Relaxed structures: HfZr6TiN8

A uniaxial stress strained HfZr6TiN8 along [010]. Positive strain is tensile. Indices refer to the conventional cell of the ordered crystal (P2/m). On the hexagonal axes of the simpler crystal in which Ti and Hf aren't told apart, [010] is of the type <11-20>. The atoms and the rest of the lattice relaxed, so that the only stress is the imposed one.

HfZr6TiN8 (P2/m), -3% uniaxial strain along [010], relaxed in r2SCAN (VASP):
{"group": "P2/m", "cell": {"a": 5.596, "b": 3.111, "c": 10.78, "beta": 100.38}, "sites": [["Hf", "1g", 0.5, 0, 0.5], ["N", "2m", 0.1262, 0, 0.3849], ["N", "2m", 0.3773, 0, 0.1278], ["N", "2n", 0.1269, 0.5, 0.8734], ["N", "2n", 0.3737, 0.5, 0.6179], ["Ti", "1f", 0, 0.5, 0.5], ["Zr", "1a", 0, 0, 0], ["Zr", "1e", 0.5, 0.5, 0], ["Zr", "2m", 0.2445, 0, 0.7438], ["Zr", "2n", 0.2453, 0.5, 0.2518]]}

HfZr6TiN8 (P2/m), -3% uniaxial strain along [010], relaxed in PBEsol (VASP):
{"group": "P2/m", "cell": {"a": 5.555, "b": 3.09, "c": 10.711, "beta": 100.46}, "sites": [["Hf", "1g", 0.5, 0, 0.5], ["N", "2m", 0.1243, 0, 0.3848], ["N", "2m", 0.3766, 0, 0.1276], ["N", "2n", 0.1259, 0.5, 0.8732], ["N", "2n", 0.3713, 0.5, 0.618], ["Ti", "1f", 0, 0.5, 0.5], ["Zr", "1a", 0, 0, 0], ["Zr", "1e", 0.5, 0.5, 0], ["Zr", "2m", 0.2456, 0, 0.7444], ["Zr", "2n", 0.2466, 0.5, 0.2525]]}

HfZr6TiN8 (P2/m), -1.5% uniaxial strain along [010], relaxed in r2SCAN (VASP):
{"group": "P2/m", "cell": {"a": 5.579, "b": 3.159, "c": 10.719, "beta": 100.15}, "sites": [["Hf", "1g", 0.5, 0, 0.5], ["N", "2m", 0.1266, 0, 0.3844], ["N", "2m", 0.3773, 0, 0.1278], ["N", "2n", 0.1265, 0.5, 0.8733], ["N", "2n", 0.3731, 0.5, 0.6178], ["Ti", "1f", 0, 0.5, 0.5], ["Zr", "1a", 0, 0, 0], ["Zr", "1e", 0.5, 0.5, 0], ["Zr", "2m", 0.2443, 0, 0.7439], ["Zr", "2n", 0.246, 0.5, 0.252]]}

HfZr6TiN8 (P2/m), -1.5% uniaxial strain along [010], relaxed in PBEsol (VASP):
{"group": "P2/m", "cell": {"a": 5.538, "b": 3.138, "c": 10.647, "beta": 100.19}, "sites": [["Hf", "1g", 0.5, 0, 0.5], ["N", "2m", 0.1247, 0, 0.3844], ["N", "2m", 0.3765, 0, 0.1276], ["N", "2n", 0.1256, 0.5, 0.8731], ["N", "2n", 0.3708, 0.5, 0.6179], ["Ti", "1f", 0, 0.5, 0.5], ["Zr", "1a", 0, 0, 0], ["Zr", "1e", 0.5, 0.5, 0], ["Zr", "2m", 0.2454, 0, 0.7444], ["Zr", "2n", 0.2473, 0.5, 0.2527]]}

HfZr6TiN8 (P2/m), +1.5% uniaxial strain along [010], relaxed in r2SCAN (VASP):
{"group": "P2/m", "cell": {"a": 5.543, "b": 3.256, "c": 10.604, "beta": 99.72}, "sites": [["Hf", "1g", 0.5, 0, 0.5], ["N", "2m", 0.1273, 0, 0.3834], ["N", "2m", 0.3771, 0, 0.1277], ["N", "2n", 0.1255, 0.5, 0.8731], ["N", "2n", 0.3716, 0.5, 0.6175], ["Ti", "1f", 0, 0.5, 0.5], ["Zr", "1a", 0, 0, 0], ["Zr", "1e", 0.5, 0.5, 0], ["Zr", "2m", 0.2442, 0, 0.7443], ["Zr", "2n", 0.2476, 0.5, 0.2525]]}

HfZr6TiN8 (P2/m), +1.5% uniaxial strain along [010], relaxed in PBEsol (VASP):
{"group": "P2/m", "cell": {"a": 5.502, "b": 3.233, "c": 10.525, "beta": 99.68}, "sites": [["Hf", "1g", 0.5, 0, 0.5], ["N", "2m", 0.1254, 0, 0.3835], ["N", "2m", 0.3765, 0, 0.1276], ["N", "2n", 0.1248, 0.5, 0.873], ["N", "2n", 0.3697, 0.5, 0.6177], ["Ti", "1f", 0, 0.5, 0.5], ["Zr", "1a", 0, 0, 0], ["Zr", "1e", 0.5, 0.5, 0], ["Zr", "2m", 0.2451, 0, 0.7447], ["Zr", "2n", 0.2485, 0.5, 0.2531]]}

HfZr6TiN8 (P2/m), +3% uniaxial strain along [010], relaxed in r2SCAN (VASP):
{"group": "P2/m", "cell": {"a": 5.524, "b": 3.304, "c": 10.551, "beta": 99.55}, "sites": [["Hf", "1g", 0.5, 0, 0.5], ["N", "2m", 0.1275, 0, 0.3829], ["N", "2m", 0.3769, 0, 0.1276], ["N", "2n", 0.1249, 0.5, 0.873], ["N", "2n", 0.3708, 0.5, 0.6174], ["Ti", "1f", 0, 0.5, 0.5], ["Zr", "1a", 0, 0, 0], ["Zr", "1e", 0.5, 0.5, 0], ["Zr", "2m", 0.2444, 0, 0.7445], ["Zr", "2n", 0.2484, 0.5, 0.2527]]}

HfZr6TiN8 (P2/m), +3% uniaxial strain along [010], relaxed in PBEsol (VASP):
{"group": "P2/m", "cell": {"a": 5.484, "b": 3.281, "c": 10.468, "beta": 99.48}, "sites": [["Hf", "1g", 0.5, 0, 0.5], ["N", "2m", 0.1257, 0, 0.3831], ["N", "2m", 0.3764, 0, 0.1276], ["N", "2n", 0.1245, 0.5, 0.8729], ["N", "2n", 0.3691, 0.5, 0.6176], ["Ti", "1f", 0, 0.5, 0.5], ["Zr", "1a", 0, 0, 0], ["Zr", "1e", 0.5, 0.5, 0], ["Zr", "2m", 0.2451, 0, 0.7448], ["Zr", "2n", 0.249, 0.5, 0.2532]]}

HfZr6TiN8 (P2/m), +3% uniaxial strain along [010], other dimensions held, relaxed in r2SCAN (VASP):
{"group": "P2/m", "cell": {"a": 5.562, "b": 3.304, "c": 10.66, "beta": 99.93}, "sites": [["Hf", "1g", 0.5, 0, 0.5], ["N", "2m", 0.128, 0, 0.3827], ["N", "2m", 0.377, 0, 0.1276], ["N", "2n", 0.125, 0.5, 0.873], ["N", "2n", 0.3714, 0.5, 0.6173], ["Ti", "1f", 0, 0.5, 0.5], ["Zr", "1a", 0, 0, 0], ["Zr", "1e", 0.5, 0.5, 0], ["Zr", "2m", 0.2442, 0, 0.7443], ["Zr", "2n", 0.2483, 0.5, 0.2523]]}

HfZr6TiN8 (P2/m), +3% uniaxial strain along [010], other dimensions held, relaxed in PBEsol (VASP):
{"group": "P2/m", "cell": {"a": 5.52, "b": 3.281, "c": 10.585, "beta": 99.93}, "sites": [["Hf", "1g", 0.5, 0, 0.5], ["N", "2m", 0.1261, 0, 0.3829], ["N", "2m", 0.3765, 0, 0.1275], ["N", "2n", 0.1245, 0.5, 0.8729], ["N", "2n", 0.3695, 0.5, 0.6175], ["Ti", "1f", 0, 0.5, 0.5], ["Zr", "1a", 0, 0, 0], ["Zr", "1e", 0.5, 0.5, 0], ["Zr", "2m", 0.245, 0, 0.7447], ["Zr", "2n", 0.249, 0.5, 0.2529]]}
